Relaxed structures: Y2GaAl4Si

Biaxial strain was applied to Y2GaAl4Si in the (001) plane. Positive strain is tensile. Indices refer to the conventional cell of the ordered crystal (Amm2). The atoms and the rest of the lattice relaxed, so that the only stress is the imposed one.

Y2GaAl4Si (Amm2), -1.5% biaxial strain in the (001) plane, relaxed in r2SCAN:
{"group": "Amm2", "cell": {"a": 4.485, "b": 6.017, "c": 11.15}, "sites": [["Al", "4d", 0, 0.2286, 0.2631], ["Al", "4e", 0.5, 0.228, 0.3987], ["Ga", "2a", 0, 0, 0.4701], ["Si", "2b", 0.5, 0, 0.2003], ["Y", "2a", 0, 0, 0.0134], ["Y", "2b", 0.5, 0, 0.652]]}

Y2GaAl4Si (Amm2), -1.5% biaxial strain in the (001) plane, relaxed in PBEsol:
{"group": "Amm2", "cell": {"a": 4.478, "b": 5.898, "c": 11.12}, "sites": [["Al", "4d", 0, 0.2356, 0.2624], ["Al", "4e", 0.5, 0.2352, 0.3997], ["Ga", "2a", 0, 0, 0.4699], ["Si", "2b", 0.5, 0, 0.1997], ["Y", "2a", 0, 0, 0.017], ["Y", "2b", 0.5, 0, 0.6487]]}

Y2GaAl4Si (Amm2), -1.5% biaxial strain in the (001) plane, relaxed in HSE06:
{"group": "Amm2", "cell": {"a": 4.47, "b": 6.009, "c": 11.218}, "sites": [["Al", "4d", 0, 0.2319, 0.2625], ["Al", "4e", 0.5, 0.231, 0.3993], ["Ga", "2a", 0, 0, 0.4698], ["Si", "2b", 0.5, 0, 0.2008], ["Y", "2a", 0, 0, 0.015], ["Y", "2b", 0.5, 0, 0.6503]]}

Y2GaAl4Si (Amm2), -0.75% biaxial strain in the (001) plane, relaxed in r2SCAN:
{"group": "Amm2", "cell": {"a": 4.519, "b": 6.063, "c": 11.037}, "sites": [["Al", "4d", 0, 0.2253, 0.2627], ["Al", "4e", 0.5, 0.2247, 0.3991], ["Ga", "2a", 0, 0, 0.472], ["Si", "2b", 0.5, 0, 0.1988], ["Y", "2a", 0, 0, 0.0104], ["Y", "2b", 0.5, 0, 0.6548]]}

Y2GaAl4Si (Amm2), -0.75% biaxial strain in the (001) plane, relaxed in PBEsol:
{"group": "Amm2", "cell": {"a": 4.512, "b": 5.943, "c": 11.01}, "sites": [["Al", "4d", 0, 0.2327, 0.262], ["Al", "4e", 0.5, 0.2322, 0.4001], ["Ga", "2a", 0, 0, 0.4717], ["Si", "2b", 0.5, 0, 0.1982], ["Y", "2a", 0, 0, 0.0142], ["Y", "2b", 0.5, 0, 0.6513]]}

Y2GaAl4Si (Amm2), -0.75% biaxial strain in the (001) plane, relaxed in HSE06:
{"group": "Amm2", "cell": {"a": 4.505, "b": 6.054, "c": 11.106}, "sites": [["Al", "4d", 0, 0.229, 0.2622], ["Al", "4e", 0.5, 0.2277, 0.3996], ["Ga", "2a", 0, 0, 0.4717], ["Si", "2b", 0.5, 0, 0.1992], ["Y", "2a", 0, 0, 0.012], ["Y", "2b", 0.5, 0, 0.653]]}

Y2GaAl4Si (Amm2), +0.75% biaxial strain in the (001) plane, relaxed in r2SCAN:
{"group": "Amm2", "cell": {"a": 4.587, "b": 6.155, "c": 10.839}, "sites": [["Al", "4d", 0, 0.2199, 0.2619], ["Al", "4e", 0.5, 0.2193, 0.3997], ["Ga", "2a", 0, 0, 0.4759], ["Si", "2b", 0.5, 0, 0.1955], ["Y", "2a", 0, 0, 0.0049], ["Y", "2b", 0.5, 0, 0.66]]}

Y2GaAl4Si (Amm2), +0.75% biaxial strain in the (001) plane, relaxed in PBEsol:
{"group": "Amm2", "cell": {"a": 4.58, "b": 6.033, "c": 10.792}, "sites": [["Al", "4d", 0, 0.2268, 0.261], ["Al", "4e", 0.5, 0.2261, 0.4009], ["Ga", "2a", 0, 0, 0.476], ["Si", "2b", 0.5, 0, 0.1947], ["Y", "2a", 0, 0, 0.008], ["Y", "2b", 0.5, 0, 0.6569]]}

Y2GaAl4Si (Amm2), +0.75% biaxial strain in the (001) plane, relaxed in HSE06:
{"group": "Amm2", "cell": {"a": 4.573, "b": 6.146, "c": 10.864}, "sites": [["Al", "4d", 0, 0.2224, 0.2613], ["Al", "4e", 0.5, 0.2213, 0.4003], ["Ga", "2a", 0, 0, 0.4759], ["Si", "2b", 0.5, 0, 0.1957], ["Y", "2a", 0, 0, 0.0055], ["Y", "2b", 0.5, 0, 0.6592]]}

Y2GaAl4Si (Amm2), +1.5% biaxial strain in the (001) plane, relaxed in r2SCAN:
{"group": "Amm2", "cell": {"a": 4.622, "b": 6.2, "c": 10.764}, "sites": [["Al", "4d", 0, 0.2178, 0.2616], ["Al", "4e", 0.5, 0.2171, 0.4], ["Ga", "2a", 0, 0, 0.4775], ["Si", "2b", 0.5, 0, 0.194], ["Y", "2a", 0, 0, 0.0026], ["Y", "2b", 0.5, 0, 0.6621]]}

Y2GaAl4Si (Amm2), +1.5% biaxial strain in the (001) plane, relaxed in PBEsol:
{"group": "Amm2", "cell": {"a": 4.614, "b": 6.078, "c": 10.705}, "sites": [["Al", "4d", 0, 0.2244, 0.2606], ["Al", "4e", 0.5, 0.2236, 0.4012], ["Ga", "2a", 0, 0, 0.478], ["Si", "2b", 0.5, 0, 0.1931], ["Y", "2a", 0, 0, 0.0054], ["Y", "2b", 0.5, 0, 0.6594]]}

Y2GaAl4Si (Amm2), +1.5% biaxial strain in the (001) plane, relaxed in HSE06:
{"group": "Amm2", "cell": {"a": 4.607, "b": 6.192, "c": 10.763}, "sites": [["Al", "4d", 0, 0.2196, 0.2609], ["Al", "4e", 0.5, 0.2185, 0.4005], ["Ga", "2a", 0, 0, 0.4778], ["Si", "2b", 0.5, 0, 0.1941], ["Y", "2a", 0, 0, 0.0027], ["Y", "2b", 0.5, 0, 0.662]]}

Y2GaAl4Si (Amm2), +1.5% biaxial strain in the (001) plane, other dimensions held, relaxed in r2SCAN:
{"group": "Amm2", "cell": {"a": 4.622, "b": 6.2, "c": 10.931}, "sites": [["Al", "4d", 0, 0.219, 0.2624], ["Al", "4e", 0.5, 0.2185, 0.3992], ["Ga", "2a", 0, 0, 0.4754], ["Si", "2b", 0.5, 0, 0.1961], ["Y", "2a", 0, 0, 0.005], ["Y", "2b", 0.5, 0, 0.6599]]}

Y2GaAl4Si (Amm2), +1.5% biaxial strain in the (001) plane, other dimensions held, relaxed in PBEsol:
{"group": "Amm2", "cell": {"a": 4.614, "b": 6.078, "c": 10.897}, "sites": [["Al", "4d", 0, 0.2261, 0.2615], ["Al", "4e", 0.5, 0.2255, 0.4003], ["Ga", "2a", 0, 0, 0.4754], ["Si", "2b", 0.5, 0, 0.1956], ["Y", "2a", 0, 0, 0.0083], ["Y", "2b", 0.5, 0, 0.6566]]}

Y2GaAl4Si (Amm2), +1.5% biaxial strain in the (001) plane, other dimensions held, relaxed in HSE06:
{"group": "Amm2", "cell": {"a": 4.607, "b": 6.192, "c": 10.975}, "sites": [["Al", "4d", 0, 0.2218, 0.2618], ["Al", "4e", 0.5, 0.2207, 0.3997], ["Ga", "2a", 0, 0, 0.4752], ["Si", "2b", 0.5, 0, 0.1967], ["Y", "2a", 0, 0, 0.0058], ["Y", "2b", 0.5, 0, 0.6589]]}
